Tetragonal ScTaGa from first principles

The starting structure is a calculated one from the Alexandria database (agm003607696).

We optimised the atoms and lattice with plane-wave r2SCAN in our DFT code, keeping the symmetry. We then ran the hybrid HSE06 (our DFT code) on the result. For comparison we relaxed it with PBEsol (GPAW) and PBEsol+SOC (our DFT code).

Computing times, on virtual CPUs of a shared AMD EPYC server
Method | k-points | One run
r2SCAN (our DFT code) | 10×10×5 | 43 s on 1 CPU
r2SCAN (GPAW) | 10×10×5 | not given
PBEsol (GPAW) | 10×10×5 | not given
PBEsol+SOC (our DFT code) | 10×10×5 | 50 s on 1 CPU
r2SCAN+D3(BJ)-ATM (our DFT code) | 10×10×5 | 28 s on 1 CPU
HSE06 (our DFT code) | 10×10×5 | 66 s on 8 CPUs
One run is the wall time to compute the 6-atom cell from scratch, at fixed geometry with those k-points, plus any analysis of its bands, orbitals and charges, which differs between methods.

HSE06 tends to make a metal's bands too wide and its moments too large, so a GGA is often nearer to measurement. The density of states is a broadened average over interpolated bands, and can be 20% or more from the value at the Fermi level itself.

The crystal is tetragonal (P4/nmm). Its primitive cell in POSCAR format:
ScTaGa
1.0
3.9256 0 0
0 3.9256 0
0 0 7.5261
Sc Ga Ta
2 2 2
Direct
0.5 0 0.3413
0 0.5 0.6587
0.5 0 0.7329
0 0.5 0.2671
0 0 0
0.5 0.5 0

Property | r2SCAN | HSE06 | PBEsol | PBEsol+SOC
Formation energy (eV/atom) | −0.457 | n/a | −0.391 | −0.402
Volume per atom (Å³) | 19.33 | n/a | 18.95 | 18.85
Density of states at E_F (states/eV per atom) | 0.40 | 0.27 | 0.59 | 0.58

It has no band gap in r2SCAN, and the states at the Fermi level are mainly Sc d and Ta d. It has none in HSE06 either.

At 0 K, the machine-learned potential PET-OMat-S finds almost no stiffness against one strain.